Relaxed structures: MoVS2Se2

In MoVS2Se2, one S atom in 8 was replaced by Cl or I. All runs used one cell of 24 atoms, in which the atoms and the lattice relaxed.

Cl substituting for S in MoVS2Se2 (P-6m2), 1 in 8, spin-polarized, relaxed in PBE+D3(BJ) (GPAW):
{"group": "P3m1", "cell": {"a": 6.42, "c": 12.147}, "sites": [["Cl", "1a", 0, 0, 0.1233], ["Mo", "1a", 0, 0, 0.501], ["Mo", "3d", 0.0001, 0.5001, 0.5012], ["S", "1a", 0, 0, 0.8835], ["S", "3d", 0.0011, 0.5005, 0.119], ["S", "3d", 0.5007, 0.0014, 0.877], ["Se", "1b", "1/3", "2/3", 0.3612], ["Se", "1b", "1/3", "2/3", 0.6409], ["Se", "3d", 0.333, 0.1665, 0.6409], ["Se", "3d", 0.3341, 0.1671, 0.3615], ["V", "1b", "1/3", "2/3", 0.9971], ["V", "3d", 0.3442, 0.1721, 0.998]]}

I substituting for S in MoVS2Se2 (P-6m2), 1 in 8, spin-polarized, relaxed in PBE+D3(BJ) (GPAW):
{"group": "P3m1", "cell": {"a": 6.461, "c": 12.43}, "sites": [["I", "1a", 0, 0, 0.1391], ["Mo", "1a", 0, 0, 0.5049], ["Mo", "3d", 0.0009, 0.5005, 0.5061], ["S", "1a", 0, 0, 0.8857], ["S", "3d", 0.0012, 0.5006, 0.1099], ["S", "3d", 0.0015, 0.5007, 0.8718], ["Se", "1b", "1/3", "2/3", 0.3689], ["Se", "1b", "1/3", "2/3", 0.6421], ["Se", "3d", 0.3322, 0.1661, 0.6416], ["Se", "3d", 0.3361, 0.168, 0.3701], ["V", "1b", "1/3", "2/3", 0.9898], ["V", "3d", 0.3539, 0.177, 0.9903]]}
